MnFe2Ni3 (P4/nmm)

The starting structure is that of NiFe (P4/mmm), with 1/3 of the Fe replaced by Mn in one ordered arrangement.

PBEsol: plane-wave DFT, gave the structure
HSE06: hybrid DFT, at the PBEsol geometry
SevenNet-0: machine-learned potential, relaxed for itself
r2SCAN: meta-GGA DFT, relaxed for itself

Computing times, on virtual CPUs of a shared AMD EPYC server
Method | k-points | One run
PBEsol | 9×9×3 | 75 s on 1 CPU
r2SCAN | 9×9×3 | 76 s on 1 CPU
HSE06 | 9×9×3 | 69 s on 16 CPUs
HISS | 9×9×3 | 85 s on 16 CPUs
SevenNet-0 | n/a | under 1 s on 1 CPU
One run is the wall time to compute the 12-atom cell from scratch, at fixed geometry with those k-points, plus any analysis of its bands, orbitals and charges, which differs between methods.

The formation energy's elemental references include antiferromagnetic fcc Mn. HSE06 tends to make a metal's bands too wide and its moments too large, so a GGA is often nearer to measurement. The density of states is a broadened average over interpolated bands, and can be 20% or more from the value at the Fermi level itself. The spins were started parallel, and another order may lie lower.

Tetragonal, P4/nmm (No. 129, origin choice 1), with a = 3.483 Å, c = 10.613 Å
Mn 2c (0, 1/2, 1/3)
Fe 2c (0, 1/2, 0.0003), 2c (1/2, 0, 0.3337)
Ni 4f (0, 0, 0.1667), 2b (0, 0, 1/2)

Formation energy (eV/atom): PBEsol gives −0.001, SevenNet-0 gives 0.009
Spin moment per atom (μB): PBEsol gives 1.40, HSE06 gives 1.91, r2SCAN gives 1.99
Volume per atom (Å³): PBEsol gives 10.73, SevenNet-0 gives 11.44
Bulk modulus (GPa): PBEsol gives 182, SevenNet-0 gives 118
Density of states within 0.4 eV of E_F (states/eV per atom): PBEsol gives 1.19, HSE06 gives 0.42, r2SCAN gives 0.65
Shear modulus (GPa): PBEsol gives 98, SevenNet-0 gives 47
Highest phonon at Γ (cm⁻¹): PBEsol gives 309, SevenNet-0 gives 275

It has no band gap in PBEsol, and the states at the Fermi level are mainly Fe d, Ni d and Mn d. It has none in HSE06 or HISS either.

At 0 K, PBEsol finds no imaginary vibration at the zone centre.